Monoclinic K2GaScO4 from first principles

K2GaScO4 was built from K2TlInO4 (P2/m) by replacing Tl by Ga, then replacing In by Sc.

The geometry is from HSE06 (420 eV cutoff) under symmetry constraints. Values from r2SCAN, the hybrid HISS+SOC and the machine-learned potential MACE-MPA-0 follow a separate relaxation.

Computing times, on virtual CPUs of a shared AMD EPYC server
Method | k-points | One run
HSE06 | 5×8×4 | 47 s on 2 CPUs
r2SCAN | 5×8×4 | 29 s on 1 CPU
r2SCAN+rVV10 | 5×8×4 | 20 s on 1 CPU
HISS+SOC | 3×5×3 | 2.9 min on 2 CPUs
MACE-MPA-0 | n/a | under 1 s on 1 CPU
One run is the wall time to compute the 8-atom cell from scratch, at fixed geometry with those k-points, plus any analysis of its bands, orbitals and charges, which differs between methods. Semilocal runs correct the energies, forces and stresses of HISS+SOC for a coarse k-mesh, and a single run's time leaves them out.

HISS is a doubly range-separated hybrid on PBE, with exact exchange only at middle range.

Monoclinic, P2/m (No. 10), with a = 5.423 Å, b = 3.134 Å, c = 6.344 Å, β = 106.8°
O 2m (0.214, 0, 0.673), 2n (0.267, 1/2, 0.324)
K 1a (0, 0, 0), 1e (1/2, 1/2, 0)
Sc 1g (1/2, 0, 1/2)
Ga 1f (0, 1/2, 1/2)

K has 6 O at 2.65 to 2.71 Å; Sc has 6 O at 2.12 to 2.14 Å; Ga has 6 O at 2.07 Å.

At 0 K, HSE06 finds no imaginary vibration at the zone centre.

Property | HSE06 | r2SCAN | HISS+SOC | MACE-MPA-0
Band gap (eV) | 4.94 | 3.93 | 6.07 | n/a
Formation energy (eV/atom) | −2.268 | −2.429 | n/a | −2.318
Volume per atom (Å³) | 12.90 | 12.88 | 12.71 | 13.42
Bulk modulus (GPa) | n/a | n/a | 123 | 100
Harmonic-mean electron mass (m_e) | n/a | 0.396 | 0.402 | n/a
Shear modulus (GPa) | n/a | n/a | 68 | 52
Debye temperature from elasticity (K) | n/a | n/a | 571 | 507
Highest TO phonon at Γ (cm⁻¹) | 574 | 569 | 597 | 533

In HSE06 the gap is direct.